Relaxed structures: NiN2O6

One point defect at a time was put into NiN2O6: N vacancy; O vacancy; Ni vacancy. The perfect cell has 36 atoms. Its lattice was held, and the atoms relaxed.

NiN2O6 (Pa-3), spin-polarized, relaxed in PBE (VASP):
{"group": "Pa-3", "cell": {"a": 7.5}, "sites": [["N", "8c", 0.1773, 0.6773, 0.8227], ["Ni", "4a", 0, 0, 0], ["O", "24d", 0.0572, 0.7041, 0.3202]]}

A neutral N vacancy in NiN2O6 (Pa-3), 36-atom cell, spin-polarized, relaxed in PBE (VASP):
35
Lattice="7.4998 0 0 0 7.4998 0 0 0 7.4998" pbc="T T T"
O 5.275 2.462 0.361
O 5.97 6.149 0.415
O 7.021 1.54 1.314
N 6.148 2.454 1.285
O 4.152 5.264 1.263
N 5.041 6.178 1.274
O 1.323 7.091 1.507
O 5.002 7.093 2.14
O 6.135 3.345 2.181
O 0.547 5.182 2.279
O 3.32 1.603 2.438
N 1.347 6.163 2.366
O 2.363 2.578 2.488
O 2.191 6.204 3.309
O 1.365 2.31 3.388
Ni 3.672 0.096 3.698
Ni 0.021 3.727 3.711
O 5.31 1.351 4.148
O 6.023 5.182 4.102
N 5.119 5.148 4.981
O 4.192 5.997 5.014
N 6.171 1.345 5.072
O 7.033 2.27 5.14
O 2.415 0.45 5.318
O 1.382 4.203 5.251
O 6.167 0.423 5.946
O 5.166 4.229 5.869
O 3.343 2.273 6.093
N 2.439 1.387 6.17
N 1.342 5.062 6.172
O 0.459 5.964 6.173
O 1.562 1.438 7.082
O 2.209 5.025 7.111
Ni 3.849 3.849 7.318
Ni 0.001 0.035 7.484

A neutral O vacancy in NiN2O6 (Pa-3), 36-atom cell, spin-polarized, relaxed in PBE (VASP):
35
Lattice="7.4998 0 0 0 7.4998 0 0 0 7.4998" pbc="T T T"
Ni 0.014 7.493 0.004
Ni 3.746 3.69 0.058
O 5.333 2.395 0.436
O 5.972 6.163 0.416
O 4.179 5.294 1.337
N 5.081 6.18 1.321
O 7.109 1.537 1.397
N 6.202 2.42 1.354
O 1.36 7.024 1.508
O 2.468 3.311 1.612
O 6.152 3.33 2.237
O 5.104 7.078 2.213
O 3.309 1.515 2.408
O 0.416 5.267 2.418
N 1.327 6.15 2.422
N 2.443 2.432 2.522
O 2.21 6.15 3.327
Ni 3.721 0.034 3.729
Ni 7.404 3.815 3.798
O 5.282 1.375 4.174
O 5.929 5.141 4.173
N 6.208 1.329 5.03
O 7.159 2.18 4.983
N 5.046 5.103 5.095
O 4.162 6.005 5.128
O 2.327 0.511 5.203
O 1.315 4.147 5.236
O 6.196 0.453 5.94
O 5.079 4.186 5.956
N 1.315 5.039 6.147
O 0.439 5.953 6.125
N 2.402 1.345 6.157
O 3.338 2.196 6.181
O 1.533 1.338 7.078
O 2.188 5.016 7.055

A neutral Ni vacancy in NiN2O6 (Pa-3), 36-atom cell, spin-polarized, relaxed in PBE (VASP):
{"group": "R-3", "cell": {"a": 10.606, "c": 12.99}, "sites": [["N", "6c", 0, 0, 0.3135], ["N", "18f", 0.0363, 0.5917, 0.7827], ["Ni", "9e", 0, 0.5, 0], ["O", "18f", 0.0037, 0.8827, 0.687], ["O", "18f", 0.005, 0.3686, 0.2986], ["O", "18f", 0.0464, 0.4432, 0.1372], ["O", "18f", 0.0788, 0.8946, 0.1129]]}
